Tetragonal Co6ZnGeC2 from first principles

This crystal was derived from Mn6ZnGeC2 (P4/mmm; itself made from Mn3ZnC by substitution) by replacing Mn by Co.

The geometry is from LDA (our DFT code, 420 eV cutoff) under symmetry constraints. Values from the machine-learned potential MACE-MPA-0 follow a separate relaxation.

Computing times, on virtual CPUs of a shared Intel Xeon (Granite Rapids) server
Method | k-points | One run
LDA (our DFT code) | 8×8×4 | 55 s on 1 CPU
LAK (VASP) | 8×8×4 | not given
MACE-MPA-0 | n/a | under 1 s on 1 CPU
One run is the wall time to compute the 10-atom cell from scratch, at fixed geometry with those k-points, plus any analysis of its bands, orbitals and charges, which differs between methods.

The density of states is a broadened average over interpolated bands, and can be 20% or more from the value at the Fermi level itself. The properties listed below are for a state with no moment on Co. The formation energy's elemental references include diamond-cubic C.

The crystal is tetragonal (P4/mmm). Its primitive cell in JSON:
{"lattice_angstrom": [[0.0, 2.5799, -2.5799], [0.0, 2.5799, 2.5799], [7.3218, 0.0, 0.0]], "species": ["C", "C", "Co", "Co", "Co", "Co", "Co", "Co", "Zn", "Ge"], "fractional": [[0.5, 0.5, 0.2453], [0.5, 0.5, 0.7547], [0.5, 0.5, 0.0], [0.5, 0.0, 0.2636], [0.0, 0.5, 0.2636], [0.5, 0.5, 0.5], [0.5, 0.0, 0.7364], [0.0, 0.5, 0.7364], [0.0, 0.0, 0.0], [0.0, 0.0, 0.5]]}

At 0 K, LDA finds no imaginary vibration at the zone centre, though MACE-MPA-0 finds it unstable, with imaginary vibration in a supercell of 40 atoms (down to 59i cm⁻¹).

Property | LDA | MACE-MPA-0
Formation energy (eV/atom) | −0.128 | −0.038
Volume per atom (Å³) | 9.75 | 10.40
Bulk modulus (GPa) | 272 | 210
Density of states at E_F (states/eV per atom) | 0.56 | n/a
Shear modulus (GPa) | 108 | 81
Highest phonon at Γ (cm⁻¹) | 821 | 641

It has no band gap in LDA, and the states at the Fermi level are mainly Co d.